Tetragonal FeTi2Ge2 from first principles

The starting structure is a calculated one from the Alexandria database (agm003022855).

How was it computed?
VASP relaxed the cell in PBEsol, with PBE PAW potentials (Ti_sv, Fe, Ge_d), a 500 eV cutoff, Gaussian smearing of 0.1 eV. A copy was also relaxed with the machine-learned potential SevenNet-0 and r2SCAN (VASP).

Computing times, on virtual CPUs of a shared Intel Xeon server
Method | k-points | One run
PBEsol (VASP) | 6×6×9 | not given
r2SCAN (VASP) | 6×6×9 | not given
SevenNet-0 | n/a | under 1 s on 1 CPU
PBEsol+DMFT (w2dynamics) | 10×6×6 | 12 min on 8 CPUs
One run is the wall time to compute the 10-atom cell from scratch, at fixed geometry with those k-points, plus any analysis of its bands, orbitals and charges, which differs between methods. DMFT's k-points and times are for primitive cells, which can have fewer atoms, and one run covers its bands and all the iterations of its loop.

The anisotropy is the energy with the spins across an axis, as a mean over such directions, less that with them along it. Here that axis is the crystal's main axis of symmetry. It is the spin-orbit part alone, with no dipolar or shape energy, for a perfectly ordered crystal at 0 K, from the magnetic force theorem on a finer k-mesh than the one listed (in the first method, 11×11×17). In tests on 17 metals, PBEsol gave the measured sign for 16, but came within a factor of two for only 10. The spins were started parallel, and another order may lie lower.

Where are the atoms?
{"space_group": "P4/mbm (No. 127)", "abc_angstrom": [6.178, 6.178, 3.784], "angles": [90, 90, 90], "sites": [["Ti", "4g", 0.3344, 0.1656, 0], ["Fe", "2b", 0, 0, 0.5], ["Ge", "4h", 0.1426, 0.3574, 0.5]]}

What does the calculation predict?
Property | PBEsol | SevenNet-0 | r2SCAN
Formation energy (eV/atom) | −0.565 | −0.558 | n/a
Spin moment per atom (μB) | 0.22 | n/a | 0.42
Volume per atom (Å³) | 14.44 | 14.84 | n/a
Magnetocrystalline anisotropy (positive for an easy axis), in meV/atom | −0.004 | n/a | n/a

It has no band gap in PBEsol, and the states at the Fermi level are mainly Ti d and Fe d. Dynamical mean-field theory (PBEsol+DMFT in w2dynamics; U = 6.6 eV and J = 0.82 eV on Fe d; U = 3.7 eV and J = 0.57 eV on Ti d) describes the paramagnet at 600 K. Such results depend on U and J. The paramagnet is a metal whose quasiparticles are damped, so its mass enhancement is rough. It has a mass enhancement of 2.1 and unscreened d moments of up to 0.9 μB.

What is known of its stability?
At 0 K, SevenNet-0 finds it unstable, with imaginary vibration in a supercell of 80 atoms (down to 57i cm⁻¹).